Relaxed structures: CH6N3O4Re

Hydrostatic pressure was applied to CH6N3O4Re. The atoms and the lattice relaxed at each pressure.

CH6N3O4Re (P-1), relaxed in r2SCAN+D3(BJ) (VASP) (doubtful: two programs disagree under rVV10):
{"group": "P-1", "cell": {"a": 4.874, "b": 7.637, "c": 8.404, "alpha": 74.43, "beta": 88.9, "gamma": 80.61}, "sites": [["C", "2i", 0.4542, 0.7521, 0.8223], ["H", "2i", 0.1787, 0.6098, 0.7589], ["H", "2i", 0.1948, 0.6043, 0.9687], ["H", "2i", 0.3045, 0.1069, 0.0823], ["H", "2i", 0.3066, 0.1088, 0.3481], ["H", "2i", 0.4835, 0.7629, 0.5785], ["H", "2i", 0.4981, 0.2459, 0.9375], ["N", "2i", 0.2755, 0.6339, 0.8544], ["N", "2i", 0.4456, 0.1937, 0.0556], ["N", "2i", 0.4641, 0.1824, 0.3316], ["O", "2i", 0.0644, 0.9673, 0.2333], ["O", "2i", 0.1242, 0.6617, 0.5193], ["O", "2i", 0.1394, 0.6049, 0.1925], ["O", "2i", 0.3631, 0.245, 0.685], ["Re", "2i", 0.0045, 0.2554, 0.6836]]}

CH6N3O4Re (P-1), relaxed in rVV10 (VASP) (doubtful: two programs disagree under rVV10):
{"group": "P-1", "cell": {"a": 4.938, "b": 7.673, "c": 8.449, "alpha": 74.83, "beta": 88.87, "gamma": 80.72}, "sites": [["C", "2i", 0.4552, 0.7519, 0.8227], ["H", "2i", 0.1788, 0.6104, 0.759], ["H", "2i", 0.1948, 0.6056, 0.9684], ["H", "2i", 0.3033, 0.1076, 0.0811], ["H", "2i", 0.3061, 0.11, 0.3476], ["H", "2i", 0.4831, 0.7633, 0.5781], ["H", "2i", 0.4953, 0.2459, 0.9367], ["N", "2i", 0.2766, 0.6339, 0.8545], ["N", "2i", 0.445, 0.1935, 0.0549], ["N", "2i", 0.463, 0.1834, 0.331], ["O", "2i", 0.0651, 0.9706, 0.2331], ["O", "2i", 0.1253, 0.6632, 0.5204], ["O", "2i", 0.1397, 0.6044, 0.1911], ["O", "2i", 0.3632, 0.2442, 0.6844], ["Re", "2i", 0.004, 0.254, 0.6837]]}

CH6N3O4Re (P-1), at 2 GPa, relaxed in r2SCAN+D3(BJ) (VASP) (doubtful: two programs disagree under rVV10):
{"group": "P-1", "cell": {"a": 4.686, "b": 7.479, "c": 8.323, "alpha": 73.46, "beta": 88.84, "gamma": 79.57}, "sites": [["C", "2i", 0.4535, 0.7539, 0.8231], ["H", "2i", 0.1708, 0.6097, 0.7592], ["H", "2i", 0.1888, 0.6009, 0.9719], ["H", "2i", 0.2975, 0.105, 0.3491], ["H", "2i", 0.2993, 0.1039, 0.0802], ["H", "2i", 0.4875, 0.7652, 0.5776], ["H", "2i", 0.4999, 0.7523, 0.066], ["N", "2i", 0.2703, 0.6334, 0.8557], ["N", "2i", 0.4433, 0.1934, 0.0532], ["N", "2i", 0.4645, 0.176, 0.3334], ["O", "2i", 0.0528, 0.9689, 0.2258], ["O", "2i", 0.1243, 0.6585, 0.5237], ["O", "2i", 0.145, 0.595, 0.1952], ["O", "2i", 0.3816, 0.2489, 0.6849], ["Re", "2i", 0.0084, 0.2601, 0.6833]]}

CH6N3O4Re (P-1), at 2 GPa, relaxed in rVV10 (VASP) (doubtful: two programs disagree under rVV10):
{"group": "P-1", "cell": {"a": 4.762, "b": 7.492, "c": 8.357, "alpha": 74.23, "beta": 88.71, "gamma": 79.59}, "sites": [["C", "2i", 0.4564, 0.7534, 0.8229], ["H", "2i", 0.1727, 0.6109, 0.7581], ["H", "2i", 0.1911, 0.6022, 0.9705], ["H", "2i", 0.2959, 0.1067, 0.349], ["H", "2i", 0.2961, 0.1052, 0.0788], ["H", "2i", 0.4872, 0.7659, 0.5762], ["H", "2i", 0.4945, 0.2483, 0.9335], ["N", "2i", 0.2741, 0.633, 0.8549], ["N", "2i", 0.4405, 0.1937, 0.0527], ["N", "2i", 0.4624, 0.177, 0.3333], ["O", "2i", 0.0517, 0.9728, 0.2245], ["O", "2i", 0.1235, 0.6625, 0.5237], ["O", "2i", 0.1441, 0.5934, 0.1934], ["O", "2i", 0.3819, 0.2484, 0.6844], ["Re", "2i", 0.0094, 0.258, 0.684]]}

CH6N3O4Re (P-1), at 4 GPa, relaxed in r2SCAN+D3(BJ) (VASP):
{"group": "P-1", "cell": {"a": 4.571, "b": 7.368, "c": 8.254, "alpha": 73.1, "beta": 88.81, "gamma": 79.05}, "sites": [["C", "2i", 0.4547, 0.7553, 0.824], ["H", "2i", 0.1654, 0.611, 0.759], ["H", "2i", 0.1856, 0.5993, 0.974], ["H", "2i", 0.2896, 0.1024, 0.3493], ["H", "2i", 0.2932, 0.1023, 0.0774], ["H", "2i", 0.49, 0.7676, 0.5769], ["H", "2i", 0.4993, 0.2493, 0.9308], ["N", "2i", 0.2677, 0.6336, 0.8565], ["N", "2i", 0.4389, 0.1939, 0.0506], ["N", "2i", 0.4636, 0.1713, 0.3342], ["O", "2i", 0.0456, 0.9697, 0.2201], ["O", "2i", 0.1243, 0.6579, 0.5265], ["O", "2i", 0.1487, 0.5879, 0.1967], ["O", "2i", 0.3927, 0.252, 0.6842], ["Re", "2i", 0.0103, 0.2631, 0.6831]]}

CH6N3O4Re (P-1), at 4 GPa, relaxed in rVV10 (VASP):
{"group": "P-1", "cell": {"a": 4.635, "b": 7.392, "c": 8.297, "alpha": 73.67, "beta": 88.69, "gamma": 79.07}, "sites": [["C", "2i", 0.456, 0.7549, 0.8244], ["H", "2i", 0.1663, 0.6115, 0.7591], ["H", "2i", 0.1866, 0.6003, 0.9737], ["H", "2i", 0.2893, 0.1038, 0.3487], ["H", "2i", 0.2924, 0.103, 0.0757], ["H", "2i", 0.4888, 0.7682, 0.5765], ["H", "2i", 0.4961, 0.2496, 0.9299], ["N", "2i", 0.27, 0.6332, 0.8566], ["N", "2i", 0.4379, 0.194, 0.0497], ["N", "2i", 0.4627, 0.172, 0.3335], ["O", "2i", 0.0457, 0.9731, 0.2193], ["O", "2i", 0.124, 0.6612, 0.5273], ["O", "2i", 0.1492, 0.5864, 0.1959], ["O", "2i", 0.3929, 0.2515, 0.6835], ["Re", "2i", 0.0104, 0.2614, 0.6832]]}

CH6N3O4Re (P-1), at 6 GPa, relaxed in r2SCAN+D3(BJ) (VASP):
{"group": "P-1", "cell": {"a": 4.48, "b": 7.291, "c": 8.197, "alpha": 72.77, "beta": 88.85, "gamma": 78.67}, "sites": [["C", "2i", 0.4559, 0.757, 0.8248], ["H", "2i", 0.1616, 0.6127, 0.7583], ["H", "2i", 0.1833, 0.5982, 0.9755], ["H", "2i", 0.2825, 0.1001, 0.349], ["H", "2i", 0.2889, 0.1007, 0.0743], ["H", "2i", 0.4925, 0.7707, 0.5763], ["H", "2i", 0.4999, 0.2503, 0.928], ["N", "2i", 0.2651, 0.635, 0.8568], ["N", "2i", 0.4343, 0.1949, 0.048], ["N", "2i", 0.463, 0.1663, 0.3349], ["O", "2i", 0.04, 0.9694, 0.2127], ["O", "2i", 0.1245, 0.6587, 0.5282], ["O", "2i", 0.1527, 0.5808, 0.1985], ["O", "2i", 0.4009, 0.2549, 0.6841], ["Re", "2i", 0.0108, 0.2659, 0.6836]]}

CH6N3O4Re (P-1), at 6 GPa, relaxed in rVV10 (VASP):
{"group": "P-1", "cell": {"a": 4.544, "b": 7.313, "c": 8.24, "alpha": 73.37, "beta": 88.67, "gamma": 78.68}, "sites": [["C", "2i", 0.4568, 0.7567, 0.8252], ["H", "2i", 0.1622, 0.6133, 0.7586], ["H", "2i", 0.1841, 0.5992, 0.9753], ["H", "2i", 0.2827, 0.1013, 0.3486], ["H", "2i", 0.2884, 0.1013, 0.0727], ["H", "2i", 0.4905, 0.7716, 0.5758], ["H", "2i", 0.4965, 0.251, 0.9271], ["N", "2i", 0.2673, 0.6345, 0.857], ["N", "2i", 0.4336, 0.1951, 0.0472], ["N", "2i", 0.4627, 0.1668, 0.3342], ["O", "2i", 0.0404, 0.9726, 0.2118], ["O", "2i", 0.1239, 0.6625, 0.529], ["O", "2i", 0.1531, 0.579, 0.198], ["O", "2i", 0.401, 0.2547, 0.6831], ["Re", "2i", 0.0111, 0.264, 0.6836]]}
